Relaxed structures: Cu2CdGeTe4

In Cu2CdGeTe4, one Cd atom in 4 was replaced by Na, Tl or Bi. All runs used one cell of 32 atoms, in which the atoms and the lattice relaxed.

Cu2CdGeTe4 (I-42m), relaxed in r2SCAN+SOC:
{"group": "I-42m", "cell": {"a": 6.187, "c": 12.007}, "sites": [["Cd", "2a", 0, 0, 0], ["Cu", "4d", 0, 0.5, 0.25], ["Ge", "2b", 0, 0, 0.5], ["Te", "8i", 0.2361, 0.2361, 0.3624]]}

Na substituting for Cd in Cu2CdGeTe4 (I-42m), 1 in 4, relaxed in r2SCAN:
{"group": "I-4m2", "cell": {"a": 8.776, "c": 23.953}, "sites": [["Cd", "2b", 0, 0, 0.5], ["Cd", "2c", 0, 0.5, 0.25], ["Cd", "2d", 0, 0.5, 0.75], ["Cu", "16j", 0.2482, 0.2484, 0.3751], ["Ge", "4e", 0, 0, 0.2488], ["Ge", "4f", 0, 0.5, 0.5038], ["Na", "2a", 0, 0, 0], ["Te", "8i", 0, 0.2339, 0.682], ["Te", "8i", 0, 0.2373, 0.1805], ["Te", "8i", 0, 0.2661, 0.4325], ["Te", "8i", 0, 0.2687, 0.9285]]}

Na substituting for Cd in Cu2CdGeTe4 (I-42m), 1 in 4, relaxed in PBEsol:
{"group": "I-4m2", "cell": {"a": 8.696, "c": 23.784}, "sites": [["Cd", "2b", 0, 0, 0.5], ["Cd", "2c", 0, 0.5, 0.25], ["Cd", "2d", 0, 0.5, 0.75], ["Cu", "16j", 0.2475, 0.2484, 0.3749], ["Ge", "4e", 0, 0, 0.2487], ["Ge", "4f", 0, 0.5, 0.5038], ["Na", "2a", 0, 0, 0], ["Te", "8i", 0, 0.2355, 0.6814], ["Te", "8i", 0, 0.2391, 0.1799], ["Te", "8i", 0, 0.2645, 0.4319], ["Te", "8i", 0, 0.268, 0.9273]]}

Tl substituting for Cd in Cu2CdGeTe4 (I-42m), 1 in 4, relaxed in r2SCAN:
{"group": "I-4m2", "cell": {"a": 8.812, "c": 23.95}, "sites": [["Cd", "2b", 0, 0, 0.5], ["Cd", "2c", 0, 0.5, 0.25], ["Cd", "2d", 0, 0.5, 0.75], ["Cu", "16j", 0.2475, 0.2493, 0.3742], ["Ge", "4e", 0, 0, 0.2491], ["Ge", "4f", 0, 0.5, 0.5002], ["Te", "8i", 0, 0.2348, 0.682], ["Te", "8i", 0, 0.2366, 0.1809], ["Te", "8i", 0, 0.2633, 0.4315], ["Te", "8i", 0, 0.2749, 0.9273], ["Tl", "2a", 0, 0, 0]]}

Tl substituting for Cd in Cu2CdGeTe4 (I-42m), 1 in 4, relaxed in PBEsol:
{"group": "I-4m2", "cell": {"a": 8.726, "c": 23.789}, "sites": [["Cd", "2b", 0, 0, 0.5], ["Cd", "2c", 0, 0.5, 0.25], ["Cd", "2d", 0, 0.5, 0.75], ["Cu", "16j", 0.2475, 0.2498, 0.3742], ["Ge", "4e", 0, 0, 0.2495], ["Ge", "4f", 0, 0.5, 0.0003], ["Te", "8i", 0, 0.2373, 0.6811], ["Te", "8i", 0, 0.2381, 0.1805], ["Te", "8i", 0, 0.2609, 0.4307], ["Te", "8i", 0, 0.2725, 0.9268], ["Tl", "2a", 0, 0, 0]]}

Bi substituting for Cd in Cu2CdGeTe4 (I-42m), 1 in 4, relaxed in r2SCAN:
{"group": "I-4m2", "cell": {"a": 8.83, "c": 24.093}, "sites": [["Bi", "2a", 0, 0, 0], ["Cd", "2b", 0, 0, 0.5], ["Cd", "2c", 0, 0.5, 0.25], ["Cd", "2d", 0, 0.5, 0.75], ["Cu", "16j", 0.2456, 0.2493, 0.3729], ["Ge", "4e", 0, 0, 0.2491], ["Ge", "4f", 0, 0.5, 0.0009], ["Te", "8i", 0, 0.2361, 0.6824], ["Te", "8i", 0, 0.2381, 0.1813], ["Te", "8i", 0, 0.2615, 0.4307], ["Te", "8i", 0, 0.2769, 0.9256]]}

Bi substituting for Cd in Cu2CdGeTe4 (I-42m), 1 in 4, relaxed in PBEsol:
{"group": "I-4m2", "cell": {"a": 8.743, "c": 23.917}, "sites": [["Bi", "2a", 0, 0, 0], ["Cd", "2b", 0, 0, 0.5], ["Cd", "2c", 0, 0.5, 0.25], ["Cd", "2d", 0, 0.5, 0.75], ["Cu", "16j", 0.2454, 0.2493, 0.373], ["Ge", "4e", 0, 0, 0.2491], ["Ge", "4f", 0, 0.5, 0.0011], ["Te", "8i", 0, 0.2381, 0.6817], ["Te", "8i", 0, 0.2398, 0.1807], ["Te", "8i", 0, 0.2595, 0.4301], ["Te", "8i", 0, 0.2772, 0.9245]]}

Bi substituting for Cd in Cu2CdGeTe4 (I-42m), 1 in 4, relaxed in r2SCAN+SOC:
{"group": "I-4m2", "cell": {"a": 8.836, "c": 24.085}, "sites": [["Bi", "2a", 0, 0, 0], ["Cd", "2b", 0, 0, 0.5], ["Cd", "2c", 0, 0.5, 0.25], ["Cd", "2d", 0, 0.5, 0.75], ["Cu", "16j", 0.2452, 0.249, 0.3731], ["Ge", "4e", 0, 0, 0.2489], ["Ge", "4f", 0, 0.5, 0.5], ["Te", "8i", 0, 0.2354, 0.6825], ["Te", "8i", 0, 0.2379, 0.1811], ["Te", "8i", 0, 0.262, 0.4311], ["Te", "8i", 0, 0.2786, 0.9248]]}
